Crystal record: Ga3Al4P6As (R3m)

Ga3Al4P6As was derived from Ga3Al4P6Sb (R3m; itself made from AlP by substitution) by replacing Sb by As.

r2SCAN: meta-GGA DFT, gave the structure
HSE06: hybrid DFT, at the r2SCAN geometry

Computing times, on virtual CPUs of a shared Intel Xeon server
Method | k-points | One run
r2SCAN | 9×9×9 | 2.7 min on 4 CPUs
r2SCAN+rVV10 | 9×9×9 | 2.9 min on 2 CPUs
HSEsol+SOC | 5×5×5 | 6.7 min on 16 CPUs
HSE06 | 9×9×9 | 2.7 min on 16 CPUs
One run is the wall time to compute the 14-atom cell from scratch, at fixed geometry with those k-points, plus any analysis of its bands, orbitals and charges, which differs between methods.

The formation energy's elemental references include orthorhombic P. For the thermal conductivity, force constants were fitted to randomly displaced supercells, with k-meshes of their own, for the phonons' Boltzmann equation with three-phonon, four-phonon and isotope scattering. The crystal is perfect, ordered and at its 0 K volume, and conduction and scattering by electrons are left out. With r2SCAN or PBEsol, half of about 90 measured crystals came within a fifth and nine in ten within a factor of 2, not counting the softest and most anharmonic, for which no value is given. A random alloy can conduct several times less than an ordered one, and tens of times less if its masses differ widely. A learned potential lacks long-range dipole forces, and is typically 10 to 25% from DFT.

data_Ga3Al4P6As
_symmetry_space_group_name_H-M 'R3m'
_symmetry_Int_Tables_number 160
_cell_length_a 3.887
_cell_length_b 3.887
_cell_length_c 66.649
_cell_angle_alpha 90
_cell_angle_beta 90
_cell_angle_gamma 120
loop_
_atom_site_label
_atom_site_fract_x
_atom_site_fract_y
_atom_site_fract_z
Al1 0 0 0.0007
Al2 0 0 0.5703
Al3 0 0 0.8563
Al4 0 0 0.7147
P1 0 0 0.3224
P2 0 0 0.8919
P3 0 0 0.1779
P4 0 0 0.4641
P5 0 0 0.7503
P6 0 0 0.0364
Ga1 0 0 0.287
Ga2 0 0 0.1424
Ga3 0 0 0.4287
As1 0 0 0.6071

At 0 K, r2SCAN finds no imaginary vibration at the zone centre.

Band gap (eV): r2SCAN gives 1.51, HSE06 gives 1.83
Formation energy (eV/atom): r2SCAN gives −0.637
Volume per atom (Å³): r2SCAN gives 20.76
Mean lattice thermal conductivity at 300 K (W/(m K)): r2SCAN gives 39.9

In r2SCAN the gap is indirect; the valence edge is mainly As p; the conduction edge is mainly Al p, P s and Ga p.